SrCu2Ge (R-3m)

SrCu2Ge was modelled from SrCu2Sn (R-3m) by replacing Sn by Ge.

r2SCAN: meta-GGA DFT (our DFT code), gave the structure
PBEsol: plane-wave DFT (our DFT code), relaxed for itself

Computing times, on virtual CPUs of a shared AMD EPYC server
Method | k-points | One run
r2SCAN (our DFT code) | 10×10×10 | 44 s on 1 CPU
PBEsol (our DFT code) | 10×10×10 | 31 s on 1 CPU
SCAN (VASP) | 10×10×10 | not given
HSE06 (our DFT code) | 8×8×8 | 56 s on 4 CPUs
One run is the wall time to compute the 4-atom cell from scratch, at fixed geometry with those k-points, plus any analysis of its bands, orbitals and charges, which differs between methods.

The plasma energy is the unscreened one, from the bands' slopes on the Fermi surface, which was sampled on a fine grid of its own, and not on the k-mesh. It is not the plasmon's energy, which is shifted by transitions between bands. Among metals that have been measured, Drude fits to optical data mostly come within 10% of such values for simple and noble metals. They are up to about 40% lower for transition metals and their compounds, and lower still for strongly correlated ones. The mean over directions is a root mean square, and can be far from the value in any one direction: here the values in the basal plane and along c differ by a factor of up to 1.7. The resistivity is only the part that phonons cause in a perfect, ordered crystal, by the Boltzmann equation with harmonic phonons and no thermal expansion. In tests, half of 74 compounds measured 1.1 to 2 times r2SCAN's value, or 1.2 to 2.1 times PBEsol's, in part from their defects. A quarter measured more, carbides often several times as much, and a few about a third less than was computed. The mean over directions is the inverse of the mean conductivity, and is near a polycrystal's value.

The crystal is trigonal (R-3m). Its primitive cell in POSCAR format:
SrCu2Ge
1.0
2.1089 3.6528 0
-2.1089 3.6528 0
0 -2.4352 5.2689
Cu Sr Ge
2 1 1
Direct
0.1906 0.1906 0.5719
0.8094 0.8094 0.4281
0 0 0
0.5 0.5 0.5

Property | Method and value
Formation energy (eV/atom) | r2SCAN gives −0.292, PBEsol gives −0.276
Volume per atom (Å³) | r2SCAN gives 20.29, PBEsol gives 19.85
Resistivity from phonons at 300 K (mean over directions), in μΩ cm | r2SCAN gives 22.0, PBEsol gives 20.4
Drude plasma energy (mean over directions), in eV | r2SCAN gives 5.00, PBEsol gives 5.04

It has no band gap in r2SCAN. It has none in HSE06 either.

At 0 K, r2SCAN finds no imaginary vibration in a supercell of 256 atoms, though the machine-learned potential MACE-MPA-0 finds it unstable, with imaginary vibration in a supercell of 32 atoms (down to 67i cm⁻¹).